Relaxed structures: NbP2

One point defect at a time was put into NbP2: P vacancy (4-fold site); B interstitial. The perfect cell has 36 atoms. Its lattice was held, and the atoms relaxed.

A neutral P vacancy (4-fold site) in NbP2 (C2/m), 36-atom cell, spin-polarized, relaxed in PBEsol (VASP):
35
Lattice="0.7692 4.8624 6.5527 0.7692 -4.8624 6.5527 8.8185 0 0.018" pbc="T T T"
P 3.145 0 0.67
Nb 0.637 0 1.366
P 1.514 -1.634 3.111
P 6.107 0 3.099
P 1.514 1.634 3.111
P 3.695 -1.609 3.46
P 3.695 1.609 3.46
Nb 8.915 -1.642 5.24
Nb 4.528 0 5.238
Nb 8.915 1.642 5.24
Nb 4.494 -3.244 5.262
Nb 4.494 3.244 5.262
P 1.991 -3.256 5.925
P 6.412 -1.634 5.911
P 2.01 0 5.881
P 6.412 1.634 5.911
P 1.991 3.256 5.925
P 8.329 0 7.147
P 8.355 -3.226 7.214
P 3.942 -1.62 7.216
P 3.942 1.62 7.216
P 8.355 3.226 7.214
Nb 1.429 -1.62 7.85
Nb 1.429 1.62 7.85
Nb 5.862 -3.253 7.889
Nb 5.839 0 7.875
Nb 5.862 3.253 7.889
P 6.66 -1.621 9.673
P 2.258 0 9.662
P 6.66 1.621 9.673
P 8.836 -1.645 10.018
P 4.429 0 10.016
P 8.836 1.645 10.018
Nb 9.675 0 11.809
P 7.165 0 12.459

A neutral B interstitial in NbP2 (C2/m), 36-atom cell, relaxed in PBEsol (VASP):
37
Lattice="0.7692 4.8624 6.5527 0.7692 -4.8624 6.5527 8.8185 0 0.018" pbc="T T T"
P 3.128 0 0.604
B 6.789 0 0.596
Nb 0.581 0 1.281
P 1.465 -1.598 3.073
P 1.465 1.598 3.073
P 5.826 0 3.158
P 3.651 -1.594 3.435
P 8.035 0 3.445
P 3.651 1.594 3.435
Nb 4.473 -3.229 5.219
Nb 8.882 -1.61 5.212
Nb 8.882 1.61 5.212
Nb 4.473 3.229 5.219
Nb 4.457 0 5.258
P 1.955 -3.257 5.855
P 6.375 -1.626 5.873
P 1.966 0 5.87
P 6.375 1.626 5.873
P 1.955 3.257 5.855
P 8.32 -3.1 7.247
P 3.932 -1.628 7.218
P 8.335 0 7.198
P 3.932 1.628 7.218
P 8.32 3.1 7.247
Nb 1.43 -1.619 7.842
Nb 5.839 0 7.845
Nb 1.43 1.619 7.842
Nb 5.837 -3.27 7.871
Nb 5.837 3.27 7.871
P 6.644 -1.633 9.63
P 2.286 0 9.606
P 6.644 1.633 9.63
P 8.836 -1.634 9.969
P 4.457 0 9.961
P 8.836 1.634 9.969
Nb 9.634 0 11.708
P 7.122 0 12.148
